AlTaGe2 (R3m)

This crystal was modelled from AlVGe2 (R3m; itself made from SiGe by substitution) by replacing V by Ta.

We optimised the atoms and lattice with plane-wave PBE in Quantum ESPRESSO, keeping the symmetry. For comparison we relaxed it with the machine-learned potential PET-MAD-S 1.6 and PBEsol (VASP).

Computing times, on virtual CPUs of a shared server
Method | k-points | One run
PBE (Quantum ESPRESSO) | 11×11×11 | 81 s on 4 CPUs
PBEsol (VASP) | 11×11×11 | not given
r2SCAN (GPAW) | 11×11×11 | not given
PET-MAD-S 1.6 | n/a | under 1 s on 1 CPU
One run is the wall time to compute the 4-atom cell from scratch, at fixed geometry with those k-points, plus any analysis of its bands, orbitals and charges, which differs between methods.

A machine-learned potential finds that this structure, once disturbed, distorts and gains at least 439 meV per atom. The density of states is a broadened average over interpolated bands, and can be 20% or more from the value at the Fermi level itself. The orbitals' densities at the program's own Fermi level add up to more than the PBE density of states. Two such values in three are over 10% too low, and some by half. The Fermi velocity is from interpolated bands, which at times puts it 10 to 20% too low.

data_AlTaGe2
_symmetry_space_group_name_H-M 'R3m'
_symmetry_Int_Tables_number 160
_cell_length_a 4.173
_cell_length_b 4.173
_cell_length_c 15.719
_cell_angle_alpha 90
_cell_angle_beta 90
_cell_angle_gamma 120
loop_
_atom_site_label
_atom_site_fract_x
_atom_site_fract_y
_atom_site_fract_z
Al1 0 0 0.0124
Ta1 0 0 0.4413
Ge1 0 0 0.6227
Ge2 0 0 0.1735

Formation energy (eV/atom): PBE gives 0.368, PET-MAD-S 1.6 gives 0.429, PBEsol gives 0.362
Volume per atom (Å³): PBE gives 19.75, PET-MAD-S 1.6 gives 19.75, PBEsol gives 19.07
Density of states at E_F (states/eV per atom): PBE gives 0.35, PBEsol gives 0.38
Mean Fermi velocity (10⁵ m/s): PBE gives 3.4, PBEsol gives 3.6

It has no band gap in PBE.

At 0 K, PET-MAD-S 1.6 finds it unstable against strain. In PBE it is unstable against its elements.